Relaxed structures: Mo3S3Se2Te

In Mo3S3Se2Te, every Mo atom was replaced by Ti or Re. Each began in the structure of Mo3S3Se2Te, and the atoms and the lattice relaxed within its symmetry.

Mo3S3Se2Te (P3m1), relaxed in rev-vdW-DF2 (VASP):
{"group": "P3m1", "cell": {"a": 3.275, "c": 19.194}, "sites": [["Mo", "1a", 0, 0, 0.6642], ["Mo", "1b", "1/3", "2/3", 0.3403], ["Mo", "1c", "2/3", "1/3", 0.9881], ["S", "1a", 0, 0, 0.2604], ["S", "1a", 0, 0, 0.4203], ["S", "1b", "1/3", "2/3", 0.9099], ["Se", "1c", "2/3", "1/3", 0.5764], ["Se", "1c", "2/3", "1/3", 0.7521], ["Te", "1b", "1/3", "2/3", 0.0893]]}

Mo3S3Se2Te (P3m1), relaxed in r2SCAN+D3(BJ) (GPAW):
{"group": "P3m1", "cell": {"a": 3.274, "c": 19.186}, "sites": [["Mo", "1a", 0, 0, 0.6646], ["Mo", "1b", "1/3", "2/3", 0.3402], ["Mo", "1c", "2/3", "1/3", 0.988], ["S", "1a", 0, 0, 0.2609], ["S", "1a", 0, 0, 0.4195], ["S", "1b", "1/3", "2/3", 0.9105], ["Se", "1c", "2/3", "1/3", 0.5779], ["Se", "1c", "2/3", "1/3", 0.7514], ["Te", "1b", "1/3", "2/3", 0.0879]]}

Ti3S3Se2Te (P3m1), relaxed in rev-vdW-DF2 (VASP):
{"group": "P3m1", "cell": {"a": 3.433, "c": 18.699}, "sites": [["S", "1a", 0, 0, 0.2599], ["S", "1a", 0, 0, 0.4182], ["S", "1b", "1/3", "2/3", 0.9142], ["Se", "1c", "2/3", "1/3", 0.5763], ["Se", "1c", "2/3", "1/3", 0.7503], ["Te", "1b", "1/3", "2/3", 0.0929], ["Ti", "1a", 0, 0, 0.6634], ["Ti", "1b", "1/3", "2/3", 0.34], ["Ti", "1c", "2/3", "1/3", 0.9858]]}

Ti3S3Se2Te (P3m1), relaxed in r2SCAN+D3(BJ) (GPAW):
{"group": "P3m1", "cell": {"a": 3.44, "c": 18.802}, "sites": [["S", "1a", 0, 0, 0.2614], ["S", "1a", 0, 0, 0.4179], ["S", "1b", "1/3", "2/3", 0.9143], ["Se", "1c", "2/3", "1/3", 0.5787], ["Se", "1c", "2/3", "1/3", 0.7498], ["Te", "1b", "1/3", "2/3", 0.0893], ["Ti", "1a", 0, 0, 0.6643], ["Ti", "1b", "1/3", "2/3", 0.3404], ["Ti", "1c", "2/3", "1/3", 0.985]]}

Ti3S3Se2Te (P3m1), held on the lattice of Mo3S3Se2Te, relaxed in rev-vdW-DF2 (VASP):
{"group": "P3m1", "cell": {"a": 3.275, "c": 19.202}, "sites": [["S", "1a", 0, 0, 0.2609], ["S", "1a", 0, 0, 0.4191], ["S", "1b", "1/3", "2/3", 0.9104], ["Se", "1c", "2/3", "1/3", 0.5764], ["Se", "1c", "2/3", "1/3", 0.751], ["Te", "1b", "1/3", "2/3", 0.0941], ["Ti", "1a", 0, 0, 0.6636], ["Ti", "1b", "1/3", "2/3", 0.3408], ["Ti", "1c", "2/3", "1/3", 0.9846]]}

Ti3S3Se2Te (P3m1), held on the lattice of Mo3S3Se2Te, relaxed in r2SCAN+D3(BJ) (GPAW):
{"group": "P3m1", "cell": {"a": 3.274, "c": 19.191}, "sites": [["S", "1a", 0, 0, 0.2617], ["S", "1a", 0, 0, 0.419], ["S", "1b", "1/3", "2/3", 0.911], ["Se", "1c", "2/3", "1/3", 0.5781], ["Se", "1c", "2/3", "1/3", 0.7503], ["Te", "1b", "1/3", "2/3", 0.0914], ["Ti", "1a", 0, 0, 0.6641], ["Ti", "1b", "1/3", "2/3", 0.341], ["Ti", "1c", "2/3", "1/3", 0.9845]]}
